Relaxed structures: Ba2ZrO4

In Ba2ZrO4, one Zr atom in 5 was replaced by Sn, Pt or Au. All runs used one cell of 35 atoms, in which the atoms and the lattice relaxed.

Sn substituting for Zr in Ba2ZrO4 (I4/mmm), 1 in 5, relaxed in r2SCAN (VASP):
{"group": "I4/m", "cell": {"a": 9.357, "c": 13.458}, "sites": [["Ba", "4e", 0, 0, 0.3517], ["Ba", "16i", 0.0996, 0.7007, 0.1472], ["O", "4c", 0, 0.5, 0], ["O", "4e", 0, 0, 0.1555], ["O", "8h", 0.0989, 0.2001, 0.5], ["O", "8h", 0.0999, 0.1986, 0], ["O", "16i", 0.1005, 0.7009, 0.3426], ["Sn", "2a", 0, 0, 0], ["Zr", "8h", 0.101, 0.7, 0.5]]}

Sn substituting for Zr in Ba2ZrO4 (I4/mmm), 1 in 5, relaxed in PBEsol (Quantum ESPRESSO):
{"group": "I4/m", "cell": {"a": 9.316, "c": 13.377}, "sites": [["Ba", "4e", 0, 0, 0.3521], ["Ba", "16i", 0.0998, 0.7004, 0.1467], ["O", "4c", 0, 0.5, 0], ["O", "4e", 0, 0, 0.1563], ["O", "8h", 0.099, 0.1999, 0.5], ["O", "8h", 0.1003, 0.1992, 0], ["O", "16i", 0.0999, 0.7009, 0.3423], ["Sn", "2a", 0, 0, 0], ["Zr", "8h", 0.1008, 0.7001, 0.5]]}

Pt substituting for Zr in Ba2ZrO4 (I4/mmm), 1 in 5, relaxed in r2SCAN (VASP):
{"group": "I4/m", "cell": {"a": 9.298, "c": 13.457}, "sites": [["Ba", "4e", 0, 0, 0.3514], ["Ba", "16i", 0.098, 0.7042, 0.1467], ["O", "4c", 0, 0.5, 0], ["O", "4e", 0, 0, 0.1551], ["O", "8h", 0.0972, 0.2008, 0.5], ["O", "8h", 0.0987, 0.1948, 0], ["O", "16i", 0.1031, 0.702, 0.3427], ["Pt", "2a", 0, 0, 0], ["Zr", "8h", 0.1022, 0.6997, 0.5]]}

Pt substituting for Zr in Ba2ZrO4 (I4/mmm), 1 in 5, relaxed in PBEsol (Quantum ESPRESSO):
{"group": "I4/m", "cell": {"a": 9.243, "c": 13.382}, "sites": [["Ba", "4e", 0, 0, 0.3515], ["Ba", "16i", 0.0982, 0.7035, 0.1464], ["O", "4c", 0, 0.5, 0], ["O", "4e", 0, 0, 0.1549], ["O", "8h", 0.0969, 0.201, 0.5], ["O", "8h", 0.0986, 0.1943, 0], ["O", "16i", 0.103, 0.702, 0.3425], ["Pt", "2a", 0, 0, 0], ["Zr", "8h", 0.103, 0.6996, 0.5]]}

Au substituting for Zr in Ba2ZrO4 (I4/mmm), 1 in 5, spin-polarized, relaxed in r2SCAN (VASP):
{"group": "I4/m", "cell": {"a": 9.393, "c": 13.365}, "sites": [["Au", "2a", 0, 0, 0], ["Ba", "4e", 0, 0, 0.3515], ["Ba", "16i", 0.0989, 0.7024, 0.1458], ["O", "4c", 0, 0.5, 0], ["O", "4e", 0, 0, 0.1535], ["O", "8h", 0.0987, 0.1985, 0.5], ["O", "8h", 0.1028, 0.2031, 0], ["O", "16i", 0.098, 0.7032, 0.3416], ["Zr", "8h", 0.0988, 0.7007, 0.5]]}

Au substituting for Zr in Ba2ZrO4 (I4/mmm), 1 in 5, spin-polarized, relaxed in PBEsol (Quantum ESPRESSO):
{"group": "I4/m", "cell": {"a": 9.342, "c": 13.292}, "sites": [["Au", "2a", 0, 0, 0], ["Ba", "4e", 0, 0, 0.3517], ["Ba", "16i", 0.099, 0.702, 0.1454], ["O", "4c", 0, 0.5, 0], ["O", "4e", 0, 0, 0.154], ["O", "8h", 0.0984, 0.1985, 0.5], ["O", "8h", 0.1029, 0.203, 0], ["O", "16i", 0.098, 0.703, 0.3415], ["Zr", "8h", 0.0991, 0.7006, 0.5]]}
